In5AlP4Bi2 (P3m1)

In5AlP4Bi2 was modelled from In5AlP4Sb2 (P3m1; itself made from InP by substitution) by replacing Sb by Bi.

We optimised the atoms and lattice with plane-wave r2SCAN in our DFT code, keeping the symmetry. For comparison we relaxed it with PBEsol (VASP) and the machine-learned potential SevenNet-l3i5.

Computing times, on virtual CPUs of a shared Intel Xeon server
Method | k-points | One run
r2SCAN (our DFT code) | 8×8×2 | 1.9 min on 1 CPU
r2SCAN (GPAW) | 8×8×2 | not given
PBEsol (VASP) | 8×8×2 | not given
MS0 (VASP) | 8×8×2 | not given
r2SCAN+SOC (our DFT code) | 8×8×2 | 4 min on 2 CPUs
HSE06 (our DFT code) | 8×8×2 | 2.3 min on 8 CPUs
SevenNet-l3i5 | n/a | under 1 s on 1 CPU
One run is the wall time to compute the 12-atom cell from scratch, at fixed geometry with those k-points, plus any analysis of its bands, orbitals and charges, which differs between methods.

A machine-learned potential finds that this structure, once disturbed, distorts and gains at least 47 meV per atom. The formation energy's elemental references include orthorhombic P. The density of states is a broadened average over interpolated bands, and can be 20% or more from the value at the Fermi level itself.

data_In5AlP4Bi2
_symmetry_space_group_name_H-M 'P3m1'
_symmetry_Int_Tables_number 156
_cell_length_a 4.298
_cell_length_b 4.298
_cell_length_c 21.439
_cell_angle_alpha 90
_cell_angle_beta 90
_cell_angle_gamma 120
loop_
_atom_site_label
_atom_site_fract_x
_atom_site_fract_y
_atom_site_fract_z
Al1 0.3333 0.6667 0.6551
P1 0.3333 0.6667 0.3123
P2 0.6667 0.3333 0.469
P3 0 0 0.6265
P4 0.3333 0.6667 0.7657
In1 0 0 0.9988
In2 0.3333 0.6667 0.1939
In3 0.6667 0.3333 0.3495
In4 0 0 0.5061
In5 0.6667 0.3333 0.8022
Bi1 0 0 0.1326
Bi2 0.6667 0.3333 0.9382

Method | Formation energy (eV/atom) | Volume per atom (Å³) | Bulk modulus (GPa) | Density of states within 0.4 eV of E_F (states/eV per atom)
r2SCAN | −0.215 | 28.59 | n/a | 0.14
PBEsol | −0.071 | 28.17 | n/a | 0.20
SevenNet-l3i5 | −0.109 | 29.40 | 45 | n/a

It has no band gap in r2SCAN.

At 0 K, SevenNet-l3i5 finds it unstable, with imaginary vibration in a supercell of 48 atoms (down to 27i cm⁻¹).